Monoclinic Ir2Ni2GeSi3 from first principles

This crystal was modelled from Pt2Ni2GeSi3 (Pm; itself made from PtSi by substitution) by replacing Pt by Ir.

Structure relaxed by PBEsol in the program VASP. Relaxed separately: the machine-learned potential PET-OMat-S.

Computing times, on virtual CPUs of a shared server
Method | k-points | One run
PBEsol (VASP) | 7×10×6 | 3.3 min on 2 CPUs
PET-OMat-S | n/a | under 1 s on 1 CPU
One run is the wall time to compute the 8-atom cell from scratch, at fixed geometry with those k-points, plus any analysis of its bands, orbitals and charges, which differs between methods.

The density of states is a broadened average over interpolated bands, and can be 20% or more from the value at the Fermi level itself. The properties listed below are for a state with no moment on Ni.

The crystal is monoclinic (Pm). Its primitive cell in POSCAR format:
Ir2Ni2GeSi3
1.0
5.3952 0 -0.0004
0 -3.3324 0
0.022 0 -5.9262
Si Ni Ge Ir
3 2 1 2
Direct
0.6787 0 0.0835
0.3181 0.5 0.9383
0.8179 0.5 0.5674
0.5044 0.5 0.2993
0.9859 0.5 0.1927
0.1815 0 0.4096
0.5085 0 0.694
0.005 0 0.8152

Formation energy (eV/atom): PBEsol gives −0.598, PET-OMat-S gives −0.521
Volume per atom (Å³): PBEsol gives 13.32, PET-OMat-S gives 13.66
Bulk modulus (GPa): PET-OMat-S gives 179
Density of states within 0.4 eV of E_F (states/eV per atom): PBEsol gives 0.33

It has no band gap in PBEsol, and the states at the Fermi level are mainly Ir d and Ni d.

At 0 K, PET-OMat-S finds no imaginary vibration in a supercell of 16 atoms.